Relaxed structures: Bi2Te2Se

Films of Bi2Te2Se with (010) faces were cut to different thicknesses. Each has the bulk's composition, and bare surfaces. Indices refer to the conventional cell of the ordered crystal (P21/m). The in-plane lattice was held at the bulk's, and all atoms relaxed.

Bi2Te2Se (P21/m), relaxed in HSE06:
{"group": "P2_1/m", "cell": {"a": 6.425, "b": 4.358, "c": 12.245, "beta": 100.8}, "sites": [["Bi", "2e", 0.1038, 0.75, 0.1512], ["Bi", "2e", 0.2829, 0.75, 0.5854], ["Se", "2e", 0.246, 0.25, 0.0394], ["Te", "2e", 0.149, 0.25, 0.3759], ["Te", "2e", 0.3939, 0.25, 0.7551]]}

The (010) surface of Bi2Te2Se (P21/m), 4.3 Å film, relaxed in HSE06:
10
Lattice="12.2473 -0.0414 0 -1.1771 6.3128 0 0 0 15.1647" pbc="T T F"
Se 0.653 0.281 5.807
Te 4.81 1.451 6.453
Te 9.311 2.283 6.635
Bi 4.02 4.4 6.875
Bi 9.365 5.853 6.938
Bi 1.705 0.418 8.227
Bi 7.051 1.871 8.29
Te 1.759 3.988 8.53
Te 6.26 4.82 8.712
Se 10.417 5.991 9.358

The (010) surface of Bi2Te2Se (P21/m), 4.3 Å film, relaxed in PBEsol:
10
Lattice="12.1273 -0.0359 0 -1.1633 6.1288 0 0 0 15.1647" pbc="T T F"
Se 0.749 0.26 5.832
Te 4.67 1.28 6.483
Te 9.25 2.307 6.534
Bi 9.292 5.616 6.871
Bi 3.94 4.301 6.96
Bi 7.024 1.792 8.205
Bi 1.672 0.477 8.294
Te 1.714 3.786 8.631
Te 6.294 4.813 8.682
Se 10.215 5.833 9.332

The (010) surface of Bi2Te2Se (P21/m), 4.3 Å film, relaxed in r2SCAN:
10
Lattice="12.3289 -0.0344 0 -1.1814 6.3174 0 0 0 15.1647" pbc="T T F"
Se 0.671 0.284 5.805
Te 4.834 1.42 6.46
Te 9.383 2.311 6.625
Bi 4.033 4.417 6.888
Bi 9.441 5.861 6.925
Bi 1.707 0.422 8.239
Bi 7.114 1.866 8.277
Te 1.764 3.972 8.539
Te 6.314 4.863 8.705
Se 10.477 5.999 9.359

The (010) surface of Bi2Te2Se (P21/m), 6.5 Å film, relaxed in HSE06:
15
Lattice="12.2473 -0.0414 0 -1.1771 6.3128 0 0 0 17.3295" pbc="T T F"
Te 8.44 1.023 6.093
Bi 11.099 0.035 6.269
Te 4.487 1.213 6.469
Bi 4.329 4.012 6.54
Se 0.156 2.356 6.592
Bi 6.921 1.208 8.665
Bi 1.629 1.387 8.665
Te 2.285 4.277 8.665
Te 6.326 4.568 8.665
Se 10.544 5.279 8.665
Se 0.156 2.356 10.738
Bi 4.329 4.012 10.789
Te 4.487 1.213 10.86
Bi 11.099 0.035 11.06
Te 8.44 1.023 11.236

The (010) surface of Bi2Te2Se (P21/m), 6.5 Å film, relaxed in PBEsol:
15
Lattice="12.1273 -0.0359 0 -1.1633 6.1288 0 0 0 17.3295" pbc="T T F"
Te 8.328 0.682 6.106
Bi 9.883 5.933 6.27
Te 4.562 1.307 6.451
Bi 4.165 4.267 6.516
Se 0.186 2.151 6.579
Bi 1.702 1.203 8.665
Bi 6.736 1.574 8.665
Te 2.139 4.161 8.665
Te 6.16 4.803 8.665
Se 10.597 4.873 8.665
Se 0.186 2.151 10.751
Bi 4.165 4.267 10.814
Te 4.562 1.307 10.878
Bi 9.883 5.933 11.06
Te 8.328 0.682 11.223

The (010) surface of Bi2Te2Se (P21/m), 6.5 Å film, relaxed in r2SCAN:
15
Lattice="12.3289 -0.0344 0 -1.1814 6.3174 0 0 0 17.3295" pbc="T T F"
Te 8.502 1.158 6.119
Bi 11.152 0.087 6.277
Te 4.448 1.168 6.461
Bi 4.397 3.964 6.531
Se 0.16 2.389 6.591
Bi 6.966 1.133 8.665
Bi 1.653 1.395 8.665
Te 2.333 4.288 8.665
Te 6.453 4.437 8.665
Se 10.588 5.288 8.665
Se 0.16 2.389 10.739
Bi 4.397 3.964 10.799
Te 4.448 1.168 10.869
Bi 11.152 0.087 11.052
Te 8.502 1.158 11.211

The (010) surface of Bi2Te2Se (P21/m), 10.8 Å film, relaxed in HSE06:
25
Lattice="12.2473 -0.0414 0 -1.1771 6.3128 0 0 0 21.659" pbc="T T F"
Se 0.727 0.607 5.789
Te 4.4 1.213 6.34
Bi 3.995 4.764 6.545
Bi 9.493 5.771 6.519
Te 9.287 1.998 6.759
Bi 1.846 0.631 8.259
Te 1.908 4.025 8.412
Bi 6.936 1.712 8.542
Te 6.146 4.897 8.58
Se 10.695 5.038 8.831
Bi 10.69 0.207 10.829
Te 4.486 1.069 10.829
Se 0.488 1.883 10.829
Te 8.547 2.668 10.829
Bi 3.83 4.529 10.829
Se 10.695 5.038 12.828
Bi 6.936 1.712 13.117
Te 6.146 4.897 13.079
Te 1.908 4.025 13.247
Bi 1.846 0.631 13.4
Te 9.287 1.998 14.9
Bi 3.995 4.764 15.114
Bi 9.493 5.771 15.14
Te 4.4 1.213 15.319
Se 0.727 0.607 15.87

The (010) surface of Bi2Te2Se (P21/m), 10.8 Å film, relaxed in PBEsol:
25
Lattice="12.1273 -0.0359 0 -1.1633 6.1288 0 0 0 21.659" pbc="T T F"
Se 0.769 0.452 5.869
Te 4.341 1.307 6.374
Bi 3.932 4.527 6.554
Bi 9.41 5.462 6.651
Te 9.279 1.984 6.804
Bi 1.828 0.674 8.372
Bi 6.849 1.728 8.512
Te 1.838 3.899 8.478
Te 6.113 4.745 8.581
Se 10.624 4.829 8.99
Bi 10.47 0.275 10.829
Te 4.444 1.136 10.829
Se 0.401 1.998 10.829
Te 8.447 2.775 10.829
Bi 3.84 4.232 10.829
Se 10.624 4.829 12.669
Bi 6.849 1.728 13.147
Te 6.113 4.745 13.078
Te 1.838 3.899 13.181
Bi 1.828 0.674 13.287
Te 9.279 1.984 14.855
Bi 9.41 5.462 15.008
Bi 3.932 4.527 15.105
Te 4.341 1.307 15.285
Se 0.769 0.452 15.79

The (010) surface of Bi2Te2Se (P21/m), 10.8 Å film, relaxed in r2SCAN:
25
Lattice="12.3289 -0.0344 0 -1.1814 6.3174 0 0 0 21.659" pbc="T T F"
Se 0.722 0.645 5.777
Te 4.45 1.221 6.336
Bi 4.03 4.76 6.526
Bi 9.567 5.789 6.493
Te 9.328 2.005 6.722
Bi 1.841 0.642 8.26
Te 1.926 4.024 8.401
Bi 6.975 1.729 8.534
Te 6.203 4.89 8.576
Se 10.775 5.027 8.815
Bi 10.749 0.179 10.829
Te 4.523 1.096 10.829
Se 0.46 1.883 10.829
Te 8.635 2.65 10.829
Bi 3.866 4.533 10.829
Se 10.775 5.027 12.844
Bi 6.975 1.729 13.125
Te 6.203 4.89 13.083
Te 1.926 4.024 13.258
Bi 1.841 0.642 13.399
Te 9.328 2.005 14.937
Bi 4.03 4.76 15.133
Bi 9.567 5.789 15.165
Te 4.45 1.221 15.323
Se 0.722 0.645 15.882
